Orthorhombic Mg4Zn4SeTe7 from first principles

Mg4Zn4SeTe7 was derived from Hg8SeTe7 (Pmm2; itself made from HgTe by substitution) by replacing Hg by Mg, then replacing 50% of the Mg by Zn in an ordered pattern.

How was it computed?
The geometry is from HSE06 (our DFT code, 420 eV cutoff) under symmetry constraints. Values from r2SCAN (our DFT code) and the machine-learned potential PET-OMat-S follow a separate relaxation.

Computing times, on virtual CPUs of a shared AMD EPYC server
Method | k-points | One run
HSE06 (our DFT code) | 4×2×2 | 2.3 min on 2 CPUs
r2SCAN (our DFT code) | 5×3×2 | 66 s on 2 CPUs
r2SCAN+D3(BJ)-ATM (our DFT code) | 5×3×2 | 65 s on 1 CPU
B3LYP (our DFT code) | 4×2×2 | 3.2 min on 2 CPUs
PET-OMat-S | n/a | under 1 s on 1 CPU
One run is the wall time to compute the 16-atom cell from scratch, at fixed geometry with those k-points, plus any analysis of its bands, orbitals and charges, which differs between methods. Semilocal runs correct the energies, forces and stresses of HSE06 (our DFT code) and B3LYP (our DFT code) for a coarse k-mesh, and a single run's time leaves them out.

Spin-orbit coupling is left out of the properties listed below, though the crystal holds Te. The HSE06 k-mesh is coarse, which can put its gap about 0.05 eV off.

Where are the atoms?
data_Mg4Zn4SeTe7
_symmetry_space_group_name_H-M 'Pmm2'
_symmetry_Int_Tables_number 25
_cell_length_a 4.399
_cell_length_b 8.826
_cell_length_c 12.558
_cell_angle_alpha 90
_cell_angle_beta 90
_cell_angle_gamma 90
loop_
_atom_site_label
_atom_site_fract_x
_atom_site_fract_y
_atom_site_fract_z
Se1 0.5 0.5 0.3822
Te1 0.5 0 0.3784
Te2 0 0.2533 0.6127
Te3 0.5 0 0.8827
Te4 0.5 0.5 0.8811
Te5 0 0.2533 0.1232
Zn1 0 0 0.0051
Mg1 0.5 0.2652 0.2581
Zn2 0 0 0.4973
Zn3 0 0.5 0.4887
Mg2 0.5 0.2506 0.7478
Zn4 0 0.5 0.0012

What does the calculation predict?
Property | HSE06 | r2SCAN | PET-OMat-S
Band gap (eV) | 2.22 | 1.83 | n/a
Formation energy (eV/atom) | −0.847 | −0.827 | −0.695
Volume per atom (Å³) | 30.48 | 30.27 | 31.15
Bulk modulus (GPa) | 43 | 44 | 39

In HSE06 the gap is direct. BLYP in the program VASP disagrees on the band gap, giving 1.14 eV. Local-orbital LDA in the program CP2K disagrees on the band gap, giving 1.25 eV.

What is known of its stability?
At 0 K, PBEsol in our DFT code finds no imaginary vibration at the zone centre. Its HSE06 energy of mixing from Mg8SeTe7 and Zn8SeTe7 in the Pmm2 structure is +15 meV/atom.